Relaxed structures: Cr2VAs2I2

A uniaxial stress strained Cr2VAs2I2 along [001]. Positive strain is tensile. Indices refer to the conventional cell of the ordered crystal (C2/m). The atoms and the rest of the lattice relaxed, so that the only stress is the imposed one.

Cr2VAs2I2 (C2/m), +0.8% uniaxial strain along [001], spin-polarized, relaxed in PBEsol:
{"group": "C2/m", "cell": {"a": 13.459, "b": 3.794, "c": 6.833, "beta": 115.49}, "sites": [["As", "4i", 0.1314, 0, 0.8304], ["Cr", "4i", 0.2336, 0.5, 0.7846], ["I", "4i", 0.1251, 0.5, 0.3038], ["V", "2a", 0, 0, 0]]}

Cr2VAs2I2 (C2/m), +1.6% uniaxial strain along [001], spin-polarized, relaxed in PBEsol:
{"group": "C2/m", "cell": {"a": 13.456, "b": 3.786, "c": 6.887, "beta": 115.6}, "sites": [["As", "4i", 0.1316, 0, 0.8323], ["Cr", "4i", 0.2334, 0.5, 0.7846], ["I", "4i", 0.1253, 0.5, 0.3033], ["V", "2a", 0, 0, 0]]}

Cr2VAs2I2 (C2/m), +2.4% uniaxial strain along [001], spin-polarized, relaxed in PBEsol:
{"group": "C2/m", "cell": {"a": 13.453, "b": 3.78, "c": 6.941, "beta": 115.71}, "sites": [["As", "4i", 0.1317, 0, 0.834], ["Cr", "4i", 0.2332, 0.5, 0.7848], ["I", "4i", 0.1256, 0.5, 0.3027], ["V", "2a", 0, 0, 0]]}

Cr2VAs2I2 (C2/m), +2.4% uniaxial strain along [001], other dimensions held, spin-polarized, relaxed in PBEsol:
{"group": "C2/m", "cell": {"a": 13.524, "b": 3.801, "c": 6.941, "beta": 115.91}, "sites": [["As", "4i", 0.1314, 0, 0.8339], ["Cr", "4i", 0.2322, 0.5, 0.7853], ["I", "4i", 0.1261, 0.5, 0.3019], ["V", "2a", 0, 0, 0]]}
